Relaxed structures: Ca2Pd4InSn

Films of Ca2Pd4InSn with (10-10) faces were cut to different thicknesses. Each has the bulk's composition, and bare surfaces. The in-plane lattice was held at the bulk's, and all atoms relaxed.

Ca2Pd4InSn (P-3m1), relaxed in r2SCAN+SOC:
{"group": "P-3m1", "cell": {"a": 4.58, "c": 9.085}, "sites": [["Ca", "2d", "1/3", "2/3", 0.7491], ["In", "1a", 0, 0, 0], ["Pd", "2d", "1/3", "2/3", 0.0767], ["Pd", "2d", "1/3", "2/3", 0.4236], ["Sn", "1b", 0, 0, 0.5]]}

The (10-10) surface of Ca2Pd4InSn (P-3m1), 3.9 Å film, relaxed in r2SCAN:
8
Lattice="4.5801 0 0 0 9.0837 0 0 0 15.6282" pbc="T T F"
Ca 0 6.782 6.478
Pd 0 3.644 6.732
Pd 0 0.897 6.772
In 2.29 0 7.814
Sn 2.29 4.542 7.814
Pd 0 5.439 8.897
Pd 0 8.186 8.856
Ca 0 2.302 9.15

The (10-10) surface of Ca2Pd4InSn (P-3m1), 3.9 Å film, relaxed in PBEsol:
8
Lattice="4.5523 0 0 0 8.9399 0 0 0 15.6282" pbc="T T F"
Ca 0 6.687 6.467
Pd 0 3.585 6.744
Pd 0 0.89 6.777
In 2.276 0 7.814
Sn 2.276 4.47 7.814
Pd 0 5.355 8.884
Pd 0 8.05 8.851
Ca 0 2.253 9.162

The (10-10) surface of Ca2Pd4InSn (P-3m1), 3.9 Å film, relaxed in r2SCAN+SOC:
8
Lattice="4.5792 0 0 0 9.0828 0 0 0 15.6282" pbc="T T F"
Ca 0 6.782 6.476
Pd 0 3.643 6.734
Pd 0 0.897 6.773
In 2.29 0 7.814
Sn 2.29 4.541 7.814
Pd 0 5.439 8.894
Pd 0 8.186 8.856
Ca 0 2.3 9.152

The (10-10) surface of Ca2Pd4InSn (P-3m1), 7.9 Å film, relaxed in r2SCAN:
16
Lattice="4.5801 0 0 0 9.0837 0 0 0 19.5706" pbc="T T F"
Pd 0 0.9 6.652
Pd 0 3.639 6.708
Ca 0 6.797 6.714
In 2.29 0.207 7.758
Sn 2.29 4.358 7.769
Pd 0 5.212 9.113
Pd 0 8.424 9.073
Ca 0 2.262 9.299
Ca 2.29 6.821 10.272
Pd 2.29 0.66 10.498
Pd 2.29 3.871 10.457
Sn 0 4.725 11.801
In 0 8.877 11.813
Ca 2.29 2.286 12.857
Pd 2.29 5.445 12.863
Pd 2.29 8.183 12.919

The (10-10) surface of Ca2Pd4InSn (P-3m1), 7.9 Å film, relaxed in PBEsol:
16
Lattice="4.5523 0 0 0 8.9399 0 0 0 19.5706" pbc="T T F"
Pd 0 0.889 6.673
Pd 0 3.585 6.725
Ca 0 6.697 6.697
In 2.276 0.224 7.784
Sn 2.276 4.267 7.795
Pd 0 5.154 9.106
Pd 0 8.26 9.067
Ca 0 2.22 9.308
Ca 2.276 6.72 10.262
Pd 2.276 0.68 10.504
Pd 2.276 3.786 10.464
Sn 0 4.673 11.776
In 0 8.716 11.787
Pd 2.276 5.355 12.845
Ca 2.276 2.243 12.874
Pd 2.276 8.051 12.897

The (10-10) surface of Ca2Pd4InSn (P-3m1), 7.9 Å film, relaxed in r2SCAN+SOC:
16
Lattice="4.5792 0 0 0 9.0828 0 0 0 19.5706" pbc="T T F"
Pd 0 0.901 6.653
Pd 0 3.638 6.708
Ca 0 6.796 6.712
In 2.29 0.205 7.759
Sn 2.29 4.359 7.768
Pd 0 5.21 9.113
Pd 0 8.423 9.072
Ca 0 2.262 9.299
Ca 2.29 6.821 10.272
Pd 2.29 0.66 10.498
Pd 2.29 3.872 10.457
Sn 0 4.724 11.802
In 0 8.878 11.812
Ca 2.29 2.287 12.859
Pd 2.29 5.445 12.862
Pd 2.29 8.182 12.917

The (10-10) surface of Ca2Pd4InSn (P-3m1), 11.8 Å film, relaxed in r2SCAN:
24
Lattice="4.5801 0 0 0 9.0837 0 0 0 23.5129" pbc="T T F"
Pd 0 0.904 6.673
Pd 0 3.652 6.68
Ca 0 6.787 6.696
In 2.29 0.129 7.754
Sn 2.29 4.402 7.753
Pd 0 5.254 9.104
Pd 0 8.416 9.082
Ca 0 2.284 9.221
Pd 2.29 3.866 10.443
Ca 2.29 6.819 10.368
Pd 2.29 0.703 10.454
In 0 0 11.756
Sn 0 4.542 11.756
Ca 2.29 2.265 13.145
Pd 2.29 5.218 13.07
Pd 2.29 8.381 13.059
Ca 0 6.8 14.292
Pd 0 0.667 14.431
Pd 0 3.83 14.409
Sn 2.29 4.681 15.76
In 2.29 8.954 15.759
Ca 0 2.296 16.817
Pd 0 5.431 16.832
Pd 0 8.18 16.839

The (10-10) surface of Ca2Pd4InSn (P-3m1), 11.8 Å film, relaxed in PBEsol:
24
Lattice="4.5523 0 0 0 8.9399 0 0 0 23.5129" pbc="T T F"
Pd 0 0.893 6.7
Pd 0 3.602 6.715
Ca 0 6.691 6.706
In 2.276 0.151 7.787
Sn 2.276 4.311 7.796
Pd 0 5.187 9.12
Pd 0 8.261 9.094
Ca 0 2.24 9.238
Ca 2.276 6.719 10.369
Pd 2.276 0.716 10.469
Pd 2.276 3.782 10.462
In 0 0 11.756
Sn 0 4.47 11.756
Pd 2.276 8.223 13.044
Ca 2.276 2.221 13.144
Pd 2.276 5.158 13.051
Ca 0 6.7 14.275
Pd 0 0.679 14.419
Pd 0 3.753 14.393
Sn 2.276 4.628 15.717
In 2.276 8.789 15.726
Ca 0 2.249 16.807
Pd 0 5.338 16.797
Pd 0 8.047 16.813

The (10-10) surface of Ca2Pd4InSn (P-3m1), 11.8 Å film, relaxed in r2SCAN+SOC:
24
Lattice="4.5792 0 0 0 9.0828 0 0 0 23.5129" pbc="T T F"
Pd 0 0.904 6.674
Pd 0 3.652 6.682
Ca 0 6.787 6.696
In 2.29 0.129 7.754
Sn 2.29 4.402 7.753
Pd 0 5.25 9.104
Pd 0 8.417 9.082
Ca 0 2.283 9.224
Pd 2.29 3.869 10.443
Ca 2.29 6.819 10.369
Pd 2.29 0.7 10.454
In 0 0 11.756
Sn 0 4.541 11.756
Ca 2.29 2.264 13.144
Pd 2.29 5.214 13.07
Pd 2.29 8.383 13.059
Ca 0 6.8 14.289
Pd 0 0.666 14.431
Pd 0 3.833 14.409
Sn 2.29 4.681 15.76
In 2.29 8.954 15.759
Ca 0 2.296 16.817
Pd 0 5.431 16.831
Pd 0 8.179 16.839
